Relaxed structures: Ti2Nb2C3

In Ti2Nb2C3, every C atom was replaced by B, Si or Ge. Each began in the structure of Ti2Nb2C3, and the atoms and the lattice relaxed within its symmetry.

Ti2Nb2C3 (R-3m), unstable to distortion according to a learned potential, relaxed in r2SCAN (VASP):
{"group": "R-3m", "cell": {"a": 3.108, "c": 29.872}, "sites": [["C", "3a", 0, 0, 0], ["C", "6c", 0, 0, 0.2491], ["Nb", "6c", 0, 0, 0.1233], ["Ti", "6c", 0, 0, 0.3735]]}

Ti2Nb2C3 (R-3m), unstable to distortion according to a learned potential, relaxed in PBEsol (Quantum ESPRESSO):
{"group": "R-3m", "cell": {"a": 3.082, "c": 29.592}, "sites": [["C", "3a", 0, 0, 0], ["C", "6c", 0, 0, 0.2494], ["Nb", "6c", 0, 0, 0.1234], ["Ti", "6c", 0, 0, 0.3735]]}

Ti2Nb2C3 (R-3m), unstable to distortion according to a learned potential, relaxed in OFR2 (VASP):
{"group": "R-3m", "cell": {"a": 3.095, "c": 29.767}, "sites": [["C", "3a", 0, 0, 0], ["C", "6c", 0, 0, 0.2493], ["Nb", "6c", 0, 0, 0.1237], ["Ti", "6c", 0, 0, 0.3736]]}

Ti2Nb2B3 (R-3m), unstable to distortion according to a learned potential, relaxed in PBEsol (Quantum ESPRESSO) (doubtful: two programs disagree under PBEsol):
{"group": "R-3m", "cell": {"a": 3.195, "c": 30.179}, "sites": [["B", "3a", 0, 0, 0], ["B", "6c", 0, 0, 0.2474], ["Nb", "6c", 0, 0, 0.1265], ["Ti", "6c", 0, 0, 0.3761]]}

Ti2Nb2B3 (R-3m), unstable to distortion according to a learned potential, relaxed in OFR2 (VASP):
{"group": "R-3m", "cell": {"a": 3.226, "c": 30.045}, "sites": [["B", "3a", 0, 0, 0], ["B", "6c", 0, 0, 0.2467], ["Nb", "6c", 0, 0, 0.1269], ["Ti", "6c", 0, 0, 0.3762]]}

Ti2Nb2Si3 (R-3m), unstable to distortion according to a learned potential, relaxed in PBEsol (Quantum ESPRESSO):
{"group": "R-3m", "cell": {"a": 3.981, "c": 25.289}, "sites": [["Nb", "6c", 0, 0, 0.1318], ["Si", "3a", 0, 0, 0], ["Si", "6c", 0, 0, 0.2416], ["Ti", "6c", 0, 0, 0.3781]]}

Ti2Nb2Si3 (R-3m), unstable to distortion according to a learned potential, relaxed in OFR2 (VASP):
{"group": "R-3m", "cell": {"a": 3.998, "c": 25.49}, "sites": [["Nb", "6c", 0, 0, 0.1323], ["Si", "3a", 0, 0, 0], ["Si", "6c", 0, 0, 0.24], ["Ti", "6c", 0, 0, 0.3785]]}

Ti2Nb2Ge3 (R-3m), relaxed in PBEsol (Quantum ESPRESSO):
{"group": "R-3m", "cell": {"a": 3.957, "c": 27.098}, "sites": [["Ge", "3a", 0, 0, 0], ["Ge", "6c", 0, 0, 0.2401], ["Nb", "6c", 0, 0, 0.1349], ["Ti", "6c", 0, 0, 0.3786]]}

Ti2Nb2Ge3 (R-3m), relaxed in OFR2 (VASP):
{"group": "R-3m", "cell": {"a": 3.934, "c": 27.802}, "sites": [["Ge", "3a", 0, 0, 0], ["Ge", "6c", 0, 0, 0.2393], ["Nb", "6c", 0, 0, 0.136], ["Ti", "6c", 0, 0, 0.3787]]}

Ti2Nb2B3 (R-3m), held on the lattice of Ti2Nb2C3, relaxed in r2SCAN (VASP):
{"group": "R-3m", "cell": {"a": 3.108, "c": 29.873}, "sites": [["B", "3a", 0, 0, 0], ["B", "6c", 0, 0, 0.2474], ["Nb", "6c", 0, 0, 0.1277], ["Ti", "6c", 0, 0, 0.3764]]}

Ti2Nb2B3 (R-3m), held on the lattice of Ti2Nb2C3, relaxed in PBEsol (Quantum ESPRESSO):
{"group": "R-3m", "cell": {"a": 3.082, "c": 29.593}, "sites": [["B", "3a", 0, 0, 0], ["B", "6c", 0, 0, 0.2477], ["Nb", "6c", 0, 0, 0.128], ["Ti", "6c", 0, 0, 0.3764]]}

Ti2Nb2B3 (R-3m), held on the lattice of Ti2Nb2C3, relaxed in OFR2 (VASP):
{"group": "R-3m", "cell": {"a": 3.095, "c": 29.766}, "sites": [["B", "3a", 0, 0, 0], ["B", "6c", 0, 0, 0.2474], ["Nb", "6c", 0, 0, 0.1281], ["Ti", "6c", 0, 0, 0.3765]]}
